Relaxed structures: InGaO3

Films of InGaO3 were cut with (0001) or (10-11) faces. Each has the bulk's composition, and bare surfaces. Indices refer to the conventional cell of the ordered crystal (R-3). On the hexagonal axes of the simpler crystal in which Ga and In aren't told apart, (0001) is of the type {0001}. The in-plane lattice was held at the bulk's, and all atoms relaxed.

The (10-11) surface of InGaO3 (R-3), 8.6 Å film, relaxed in PBEsol (Quantum ESPRESSO):
20
Lattice="5.2327 0 0 -2.6163 4.9283 0 0 0 21.1648" pbc="T T F"
O -0.892 3.727 6.381
In 2.605 3.006 7.035
O 1.258 1.49 7.35
Ga -0.261 4.866 7.673
O 1.568 4.545 8.041
O 3.545 2.017 8.719
Ga -0.001 1.219 8.94
O -1.215 4.752 9.338
In 2.624 3.209 10.129
O 0.699 2.504 10.305
O 4.533 0.268 10.86
In -0.008 4.491 11.036
O -1.401 2.949 11.827
Ga 0.001 1.553 12.225
O 1.687 0.755 12.445
O 1.048 3.155 13.123
Ga 2.877 2.835 13.492
O 3.975 1.282 13.815
In 0.011 4.694 14.13
O -1.725 3.974 14.783
